Relaxed structures: TaW

In TaW, every W atom was replaced by Nb or Mo. Each began in the structure of TaW, and the atoms and the lattice relaxed within its symmetry.

TaNb (Pm-3m), held on the lattice of TaW, relaxed in PBEsol (VASP):
{"group": "Pm-3m", "cell": {"a": 3.209}, "sites": [["Nb", "1b", 0.5, 0.5, 0.5], ["Ta", "1a", 0, 0, 0]]}
